Relaxed structures: CdZnSe2

In CdZnSe2 at 6 GPa, every Se atom was replaced by S or Te. Each began in the structure of CdZnSe2, and the atoms and the lattice relaxed at 6 GPa within its symmetry.

CdZnSe2 (P3m1), at 6 GPa, relaxed in PBE (GPAW):
{"group": "P3m1", "cell": {"a": 4.05, "c": 6.767}, "sites": [["Cd", "1c", "2/3", "1/3", 0.0095], ["Se", "1a", 0, 0, 0.8536], ["Se", "1c", "2/3", "1/3", 0.3907], ["Zn", "1a", 0, 0, 0.4979]]}

CdZnSe2 (P3m1), at 6 GPa, relaxed in r2SCAN+SOC (our DFT code):
{"group": "P3m1", "cell": {"a": 4.016, "c": 6.734}, "sites": [["Cd", "1c", "2/3", "1/3", 0.0104], ["Se", "1a", 0, 0, 0.8523], ["Se", "1c", "2/3", "1/3", 0.391], ["Zn", "1a", 0, 0, 0.4981]]}

CdZnS2 (P3m1), at 6 GPa, relaxed in PBEsol (VASP):
{"group": "P3m1", "cell": {"a": 3.825, "c": 6.415}, "sites": [["Cd", "1c", "2/3", "1/3", 0.0109], ["S", "1a", 0, 0, 0.8506], ["S", "1c", "2/3", "1/3", 0.3922], ["Zn", "1a", 0, 0, 0.498]]}

CdZnS2 (P3m1), at 6 GPa, relaxed in PBE (GPAW):
{"group": "P3m1", "cell": {"a": 3.879, "c": 6.48}, "sites": [["Cd", "1c", "2/3", "1/3", 0.0094], ["S", "1a", 0, 0, 0.8522], ["S", "1c", "2/3", "1/3", 0.3915], ["Zn", "1a", 0, 0, 0.4985]]}

CdZnS2 (P3m1), at 6 GPa, relaxed in r2SCAN+SOC (our DFT code):
{"group": "P3m1", "cell": {"a": 3.849, "c": 6.458}, "sites": [["Cd", "1c", "2/3", "1/3", 0.0105], ["S", "1a", 0, 0, 0.8506], ["S", "1c", "2/3", "1/3", 0.3919], ["Zn", "1a", 0, 0, 0.4987]]}

CdZnTe2 (P3m1), at 6 GPa, relaxed in PBEsol (VASP):
{"group": "P3m1", "cell": {"a": 4.253, "c": 7.124}, "sites": [["Cd", "1c", "2/3", "1/3", 0.0104], ["Te", "1a", 0, 0, 0.8549], ["Te", "1c", "2/3", "1/3", 0.3891], ["Zn", "1a", 0, 0, 0.4973]]}

CdZnTe2 (P3m1), at 6 GPa, relaxed in PBE (GPAW):
{"group": "P3m1", "cell": {"a": 4.307, "c": 7.201}, "sites": [["Cd", "1c", "2/3", "1/3", 0.0095], ["Te", "1a", 0, 0, 0.8559], ["Te", "1c", "2/3", "1/3", 0.3886], ["Zn", "1a", 0, 0, 0.4977]]}

CdZnTe2 (P3m1), at 6 GPa, relaxed in r2SCAN+SOC (our DFT code):
{"group": "P3m1", "cell": {"a": 4.285, "c": 7.187}, "sites": [["Cd", "1c", "2/3", "1/3", 0.0102], ["Te", "1a", 0, 0, 0.8548], ["Te", "1c", "2/3", "1/3", 0.3888], ["Zn", "1a", 0, 0, 0.498]]}
